Relaxed structures: Na4AgCl5

A uniaxial stress strained Na4AgCl5 along [010]. Positive strain is tensile. The atoms and the rest of the lattice relaxed, so that the only stress is the imposed one.

Na4AgCl5 (Immm), -0.5% uniaxial strain along [010], relaxed in PBE (VASP):
{"group": "Immm", "cell": {"a": 4.027, "b": 5.635, "c": 20.003}, "sites": [["Ag", "2a", 0, 0, 0], ["Cl", "2d", 0, 0.5, 0], ["Cl", "4j", 0, 0.5, 0.1999], ["Cl", "4j", 0, 0.5, 0.4014], ["Na", "4i", 0, 0, 0.1998], ["Na", "4i", 0, 0, 0.4013]]}

Na4AgCl5 (Immm), -1% uniaxial strain along [010], relaxed in PBE (VASP):
{"group": "Immm", "cell": {"a": 4.032, "b": 5.607, "c": 20.029}, "sites": [["Ag", "2a", 0, 0, 0], ["Cl", "2d", 0, 0.5, 0], ["Cl", "4j", 0, 0.5, 0.1999], ["Cl", "4j", 0, 0.5, 0.4013], ["Na", "4i", 0, 0, 0.1998], ["Na", "4i", 0, 0, 0.4012]]}

Na4AgCl5 (Immm), -1.5% uniaxial strain along [010], relaxed in PBE (VASP):
{"group": "Immm", "cell": {"a": 4.037, "b": 5.579, "c": 20.056}, "sites": [["Ag", "2a", 0, 0, 0], ["Cl", "2d", 0, 0.5, 0], ["Cl", "4j", 0, 0.5, 0.1999], ["Cl", "4j", 0, 0.5, 0.4012], ["Na", "4i", 0, 0, 0.1998], ["Na", "4i", 0, 0, 0.4012]]}

Na4AgCl5 (Immm), -1.5% uniaxial strain along [010], other dimensions held, relaxed in PBE (VASP):
{"group": "Immm", "cell": {"a": 4.022, "b": 5.579, "c": 19.978}, "sites": [["Ag", "2a", 0, 0, 0], ["Cl", "2d", 0, 0.5, 0], ["Cl", "4j", 0, 0.5, 0.1999], ["Cl", "4j", 0, 0.5, 0.4011], ["Na", "4i", 0, 0, 0.1998], ["Na", "4i", 0, 0, 0.4011]]}
